Tetragonal Co4Hf4Si7 from first principles

The starting structure is Materials Project mp-976184.

Method
VASP relaxed the atoms and the lattice in PBE, with PBE PAW potentials (Si, Co, Hf_pv), a 520 eV cutoff, Gaussian smearing of 0.1 eV and 6×6×6 k-points along the computed cell's own vectors. The spins are collinear and spin–orbit coupling is left out, so no moment has an orbital part. An atom's moment is the part within a sphere round it, so the atoms' moments needn't add up to the cell's.

Computing times, on virtual CPUs of a shared Intel Xeon server
Method | k-points | Work | Runs | Total CPU time
PBE (VASP) | 6×6×6 | 1 cell of 30 atoms, relaxed | 4 | 10 h
A total includes any relaxation, mostly from another method's geometry, and further runs for band edges, spin states, other properties or references, whose cells and meshes can differ.

The PBE formation energy is against the pure elements, each relaxed by the same method, and has no fitted corrections. In a test on known compounds, such values lay typically 0.05 eV per atom from measured enthalpies, and over 0.18 in one case of ten. It doesn't show whether the crystal is stable against other compounds.

Structure
The crystal is tetragonal, I4/mmm (No. 139), with a = 12.856 Å, c = 5.044 Å. These and the sites are of the conventional cell, and the computed one has 30 atoms.

Element | Site | Position | Spin moment in PBE (μB)
Si | 8h | 0.2899, 0.2899, 0 | 0.00
Si | 8j | 0.0919, 1/2, 0 | 0.00
Si | 4e | 0, 0, 0.2508 | 0.00
Si | 8i | 0, 0.3009, 0 | 0.00
Co | 16k | 0.1479, 0.3521, 1/4 | 0.00
Hf | 8h | 0.1375, 0.1375, 0 | 0.00
Hf | 8j | 0, 0.1962, 1/2 | 0.00

Results
Net spin moment of the 30-atom cell: PBE gives 0.00 μB
Formation energy: PBE gives −0.790 eV/atom
Volume: PBE gives 13.89 Å³ per atom

In PBE the state given has no atom with a moment of 0.1 μB or more, and no gap or one of under 0.1 eV. Its spins started with sizes of 2.5 μB on Co. The crystal was first relaxed from a start with parallel spins, and two other patterns of signs were then tried at that geometry. Both ended with much the same moments as the first. An order that wasn't tried may lie lower. The relaxation kept the symmetry of the atoms and their starting spins. Any distortions of under 0.02 Å were then averaged out.